Relaxed structures: Al4PAs3

Biaxial strain was applied to Al4PAs3 in the (0001) plane. Positive strain is tensile. Indices refer to the conventional cell of the ordered crystal (R3m). On the cubic axes of the simpler crystal in which P and As aren't told apart, (0001) is of the type {111}. The atoms and the rest of the lattice relaxed, so that the only stress is the imposed one.

Al4PAs3 (R3m), relaxed in WC (Quantum ESPRESSO):
{"group": "R3m", "cell": {"a": 3.979, "c": 38.985}, "sites": [["Al", "3a", 0, 0, 0.0019], ["Al", "3a", 0, 0, 0.2506], ["Al", "3a", 0, 0, 0.4994], ["Al", "3a", 0, 0, 0.7482], ["As", "3a", 0, 0, 0.3136], ["As", "3a", 0, 0, 0.5624], ["As", "3a", 0, 0, 0.8112], ["P", "3a", 0, 0, 0.0627]]}

Al4PAs3 (R3m), relaxed in MS-PBEl (VASP):
{"group": "R3m", "cell": {"a": 4.004, "c": 39.241}, "sites": [["Al", "3a", 0, 0, 0.0018], ["Al", "3a", 0, 0, 0.2506], ["Al", "3a", 0, 0, 0.4994], ["Al", "3a", 0, 0, 0.7482], ["As", "3a", 0, 0, 0.3136], ["As", "3a", 0, 0, 0.5625], ["As", "3a", 0, 0, 0.8113], ["P", "3a", 0, 0, 0.0626]]}

Al4PAs3 (R3m), -1% biaxial strain in the (0001) plane, relaxed in r2SCAN (VASP):
{"group": "R3m", "cell": {"a": 3.938, "c": 39.164}, "sites": [["Al", "3a", 0, 0, 0.0019], ["Al", "3a", 0, 0, 0.2507], ["Al", "3a", 0, 0, 0.4996], ["Al", "3a", 0, 0, 0.7485], ["As", "3a", 0, 0, 0.3134], ["As", "3a", 0, 0, 0.5623], ["As", "3a", 0, 0, 0.8111], ["P", "3a", 0, 0, 0.0625]]}

Al4PAs3 (R3m), -1% biaxial strain in the (0001) plane, relaxed in PBEsol (VASP):
{"group": "R3m", "cell": {"a": 3.94, "c": 39.204}, "sites": [["Al", "3a", 0, 0, 0.2517], ["Al", "3a", 0, 0, 0.5004], ["Al", "3a", 0, 0, 0.7492], ["Al", "3a", 0, 0, 0.9979], ["As", "3a", 0, 0, 0.189], ["As", "3a", 0, 0, 0.4378], ["As", "3a", 0, 0, 0.6866], ["P", "3a", 0, 0, 0.9375]]}

Al4PAs3 (R3m), -1% biaxial strain in the (0001) plane, relaxed in MS-PBEl (VASP):
{"group": "R3m", "cell": {"a": 3.964, "c": 39.432}, "sites": [["Al", "3a", 0, 0, 0.002], ["Al", "3a", 0, 0, 0.2508], ["Al", "3a", 0, 0, 0.4996], ["Al", "3a", 0, 0, 0.7484], ["As", "3a", 0, 0, 0.3134], ["As", "3a", 0, 0, 0.5623], ["As", "3a", 0, 0, 0.8111], ["P", "3a", 0, 0, 0.0624]]}

Al4PAs3 (R3m), +1% biaxial strain in the (0001) plane, relaxed in r2SCAN (VASP):
{"group": "R3m", "cell": {"a": 4.017, "c": 38.782}, "sites": [["Al", "3a", 0, 0, 0.2519], ["Al", "3a", 0, 0, 0.5007], ["Al", "3a", 0, 0, 0.7496], ["Al", "3a", 0, 0, 0.9984], ["As", "3a", 0, 0, 0.1885], ["As", "3a", 0, 0, 0.4374], ["As", "3a", 0, 0, 0.6863], ["P", "3a", 0, 0, 0.9372]]}

Al4PAs3 (R3m), +1% biaxial strain in the (0001) plane, relaxed in PBEsol (VASP):
{"group": "R3m", "cell": {"a": 4.019, "c": 38.779}, "sites": [["Al", "3a", 0, 0, 0.0017], ["Al", "3a", 0, 0, 0.2504], ["Al", "3a", 0, 0, 0.4992], ["Al", "3a", 0, 0, 0.748], ["As", "3a", 0, 0, 0.3138], ["As", "3a", 0, 0, 0.5626], ["As", "3a", 0, 0, 0.8114], ["P", "3a", 0, 0, 0.0629]]}

Al4PAs3 (R3m), +1% biaxial strain in the (0001) plane, relaxed in MS-PBEl (VASP):
{"group": "R3m", "cell": {"a": 4.044, "c": 39.056}, "sites": [["Al", "3a", 0, 0, 0.0016], ["Al", "3a", 0, 0, 0.2504], ["Al", "3a", 0, 0, 0.4993], ["Al", "3a", 0, 0, 0.7481], ["As", "3a", 0, 0, 0.3138], ["As", "3a", 0, 0, 0.5626], ["As", "3a", 0, 0, 0.8115], ["P", "3a", 0, 0, 0.0627]]}

Al4PAs3 (R3m), +2% biaxial strain in the (0001) plane, relaxed in r2SCAN (VASP):
{"group": "R3m", "cell": {"a": 4.057, "c": 38.604}, "sites": [["Al", "3a", 0, 0, 0.252], ["Al", "3a", 0, 0, 0.5009], ["Al", "3a", 0, 0, 0.7498], ["Al", "3a", 0, 0, 0.9986], ["As", "3a", 0, 0, 0.1883], ["As", "3a", 0, 0, 0.4372], ["As", "3a", 0, 0, 0.6861], ["P", "3a", 0, 0, 0.9371]]}

Al4PAs3 (R3m), +2% biaxial strain in the (0001) plane, relaxed in PBEsol (VASP):
{"group": "R3m", "cell": {"a": 4.059, "c": 38.578}, "sites": [["Al", "3a", 0, 0, 0.0015], ["Al", "3a", 0, 0, 0.2502], ["Al", "3a", 0, 0, 0.499], ["Al", "3a", 0, 0, 0.7478], ["As", "3a", 0, 0, 0.314], ["As", "3a", 0, 0, 0.5628], ["As", "3a", 0, 0, 0.8116], ["P", "3a", 0, 0, 0.063]]}

Al4PAs3 (R3m), +2% biaxial strain in the (0001) plane, relaxed in WC (Quantum ESPRESSO):
{"group": "R3m", "cell": {"a": 4.059, "c": 38.575}, "sites": [["Al", "3a", 0, 0, 0.0015], ["Al", "3a", 0, 0, 0.2502], ["Al", "3a", 0, 0, 0.499], ["Al", "3a", 0, 0, 0.7478], ["As", "3a", 0, 0, 0.314], ["As", "3a", 0, 0, 0.5628], ["As", "3a", 0, 0, 0.8116], ["P", "3a", 0, 0, 0.063]]}

Al4PAs3 (R3m), +2% biaxial strain in the (0001) plane, relaxed in MS-PBEl (VASP):
{"group": "R3m", "cell": {"a": 4.085, "c": 38.88}, "sites": [["Al", "3a", 0, 0, 0.2521], ["Al", "3a", 0, 0, 0.5009], ["Al", "3a", 0, 0, 0.7497], ["Al", "3a", 0, 0, 0.9985], ["As", "3a", 0, 0, 0.1884], ["As", "3a", 0, 0, 0.4372], ["As", "3a", 0, 0, 0.6861], ["P", "3a", 0, 0, 0.9372]]}

Al4PAs3 (R3m), +2% biaxial strain in the (0001) plane, other dimensions held, relaxed in r2SCAN (VASP):
{"group": "R3m", "cell": {"a": 4.057, "c": 38.97}, "sites": [["Al", "3a", 0, 0, 0.2519], ["Al", "3a", 0, 0, 0.5008], ["Al", "3a", 0, 0, 0.7497], ["Al", "3a", 0, 0, 0.9985], ["As", "3a", 0, 0, 0.1884], ["As", "3a", 0, 0, 0.4373], ["As", "3a", 0, 0, 0.6862], ["P", "3a", 0, 0, 0.9373]]}

Al4PAs3 (R3m), +2% biaxial strain in the (0001) plane, other dimensions held, relaxed in PBEsol (VASP):
{"group": "R3m", "cell": {"a": 4.059, "c": 38.988}, "sites": [["Al", "3a", 0, 0, 0.0016], ["Al", "3a", 0, 0, 0.2504], ["Al", "3a", 0, 0, 0.4992], ["Al", "3a", 0, 0, 0.748], ["As", "3a", 0, 0, 0.3139], ["As", "3a", 0, 0, 0.5627], ["As", "3a", 0, 0, 0.8115], ["P", "3a", 0, 0, 0.0628]]}

Al4PAs3 (R3m), +2% biaxial strain in the (0001) plane, other dimensions held, relaxed in MS-PBEl (VASP):
{"group": "R3m", "cell": {"a": 4.085, "c": 39.242}, "sites": [["Al", "3a", 0, 0, 0.252], ["Al", "3a", 0, 0, 0.5008], ["Al", "3a", 0, 0, 0.7496], ["Al", "3a", 0, 0, 0.9984], ["As", "3a", 0, 0, 0.1885], ["As", "3a", 0, 0, 0.4373], ["As", "3a", 0, 0, 0.6862], ["P", "3a", 0, 0, 0.9373]]}
